Relaxed structures: HgZnTe2

One point defect at a time was put into strained HgZnTe2: Zn vacancy; Te vacancy (next to 3 Hg and 1 Zn). The perfect cell has 28 atoms. Its lattice was held, and the atoms relaxed.

HgZnTe2 (R3m), under +2.4% of biaxial strain in the (0001) plane ({111} on the underlying cubic axes), relaxed in PBEsol (VASP):
{"group": "R3m", "cell": {"a": 4.554, "c": 21.473}, "sites": [["Hg", "3a", 0, 0, 0.5002], ["Te", "3a", 0, 0, 0.1206], ["Te", "3a", 0, 0, 0.6311], ["Zn", "3a", 0, 0, 0.9981]]}

A neutral Zn vacancy in HgZnTe2 (R3m), under +2.4% of biaxial strain in the (0001) plane ({111} on the underlying cubic axes), 28-atom cell, spin-polarized, relaxed in PBEsol (VASP):
{"group": "R3", "cell": {"a": 12.05, "c": 21.473}, "sites": [["Hg", "3a", 0, 0, 0.5008], ["Hg", "9b", 0.0406, 0.8199, 0.1654], ["Hg", "9b", 0.1381, 0.426, 0.505], ["Te", "3a", 0, 0, 0.1019], ["Te", "3a", 0, 0, 0.6313], ["Te", "9b", 0.0412, 0.8055, 0.2967], ["Te", "9b", 0.0458, 0.8092, 0.7887], ["Te", "9b", 0.1377, 0.422, 0.6342], ["Te", "9b", 0.1445, 0.4266, 0.1208], ["Zn", "9b", 0.0509, 0.8128, 0.6647], ["Zn", "9b", 0.1349, 0.4306, 0.9972]]}

A neutral Te vacancy (next to 3 Hg and 1 Zn) in HgZnTe2 (R3m), under +2.4% of biaxial strain in the (0001) plane ({111} on the underlying cubic axes), 28-atom cell, relaxed in PBEsol (VASP):
{"group": "R3", "cell": {"a": 12.05, "c": 21.473}, "sites": [["Hg", "3a", 0, 0, 0.5013], ["Hg", "9b", 0.0318, 0.8711, 0.1661], ["Hg", "9b", 0.148, 0.423, 0.494], ["Te", "3a", 0, 0, 0.6343], ["Te", "9b", 0.0497, 0.8158, 0.2978], ["Te", "9b", 0.0608, 0.8017, 0.7899], ["Te", "9b", 0.1419, 0.4283, 0.6294], ["Te", "9b", 0.146, 0.4112, 0.1257], ["Zn", "3a", 0, 0, 0.9731], ["Zn", "9b", 0.0468, 0.806, 0.667], ["Zn", "9b", 0.1483, 0.4311, 0.0037]]}
